Relaxed structures: Sb2SSeI2

In Sb2SSeI2, one Sb atom in 8 (5-fold site) was replaced by Si or Pb. All runs used one cell of 24 atoms, in which the atoms and the lattice relaxed.

Si substituting for Sb (5-fold site) in Sb2SSeI2 (Pmn21), 1 in 8, spin-polarized, relaxed in PBE+D3(BJ) (VASP):
24
Lattice="8.0863 0 0 0 8.5607 -0.0865 -4.0432 -0.104 10.2205" pbc="T T T"
S 2.005 5.044 0.396
S 6.081 5.044 0.396
Sb 2.017 7.397 1.258
Sb 6.07 7.397 1.258
I 4.043 2.107 1.686
I 0 1.984 1.815
I 4.043 6.144 3.302
I 0 6.208 3.365
Sb 2.023 3.185 3.826
Sb 6.063 3.185 3.826
Se 2.221 0.671 4.691
Se 5.866 0.671 4.691
S 0 3.391 5.582
S 4.043 3.529 5.578
Si 4.043 1.43 6.188
Sb 0 1.032 6.45
I -2.006 6.404 6.808
I 2.006 6.404 6.808
I -2.118 2.152 8.368
I 2.118 2.152 8.368
Sb 0 5.207 8.839
Sb 4.043 5.236 8.86
Se 0 7.742 9.626
Se 4.043 7.767 9.622

Pb substituting for Sb (5-fold site) in Sb2SSeI2 (Pmn21), 1 in 8, relaxed in PBE+D3(BJ) (VASP):
24
Lattice="8.1305 0 0 0 8.597 -0.0494 -4.0652 -0.0599 10.2705" pbc="T T T"
S 2.033 5.127 0.439
S 6.097 5.127 0.439
Sb 2.031 7.498 1.283
Sb 6.099 7.498 1.283
I 0 2.136 1.694
I 4.065 2.101 1.79
I 0 6.211 3.319
I 4.065 6.275 3.313
Sb 2.086 3.226 3.919
Sb 6.044 3.226 3.919
Se 1.941 0.652 4.496
Se 6.19 0.652 4.496
S 0 3.486 5.635
S 4.065 3.463 5.593
Sb 0 1.096 6.345
Pb 4.065 0.83 6.574
I -2.022 6.434 6.853
I 2.022 6.434 6.853
I -1.993 2.322 8.549
I 1.993 2.322 8.549
Sb 0 5.315 8.97
Sb 4.065 5.291 8.958
Se 4.065 7.849 9.689
Se 0 7.874 9.695
